Crystal record: SrLi2InGe (I4mm)

This crystal was modelled from SrMg2InGe (I4mm) by replacing Mg by Li.

We optimised the atoms and lattice with plane-wave r2SCAN in VASP, keeping the symmetry. For comparison we relaxed it with PBEsol (GPAW), the machine-learned potential PET-OMAD-S and BEEF-vdW (VASP).

Computing times, on virtual CPUs of a shared Intel Xeon server
Method | k-points | One run
r2SCAN (VASP) | 8×8×8 | not given
PBEsol (GPAW) | 8×8×8 | 80 s on 2 CPUs
BEEF-vdW (VASP) | 8×8×8 | not given
r2SCAN+rVV10 (VASP) | 8×8×8 | not given
PET-OMAD-S | n/a | under 1 s on 1 CPU
One run is the wall time to compute the 5-atom cell from scratch, at fixed geometry with those k-points, plus any analysis of its bands, orbitals and charges, which differs between methods.

BEEF-vdW is a GGA with nonlocal correlation for dispersion forces, fitted with surface chemistry in mind. The density of states is a broadened average over interpolated bands, and can be 20% or more from the value at the Fermi level itself.

{"space_group": "I4mm (No. 107)", "abc_angstrom": [4.58, 4.58, 11.4], "angles": [90, 90, 90], "sites": [["Li", "4b", 0, 0.5, 0.2703], ["Ge", "2a", 0, 0, 0.3861], ["Sr", "2a", 0, 0, 0.9893], ["In", "2a", 0, 0, 0.6156]]}

Property | Method and value
Formation energy (eV/atom) | r2SCAN gives −0.430, PBEsol gives −0.361, PET-OMAD-S gives −0.366, BEEF-vdW gives −0.354
Volume per atom (Å³) | r2SCAN gives 23.91, PBEsol gives 23.29, PET-OMAD-S gives 23.53, BEEF-vdW gives 24.41
Bulk modulus (GPa) | PET-OMAD-S gives 28
Density of states at E_F (states/eV per atom) | r2SCAN gives 0.44, PBEsol gives 0.48, BEEF-vdW gives 0.49

It has no band gap in r2SCAN, and the states at the Fermi level are mainly In p and Ge p.

At 0 K, PET-OMAD-S finds no imaginary vibration in a supercell of 40 atoms.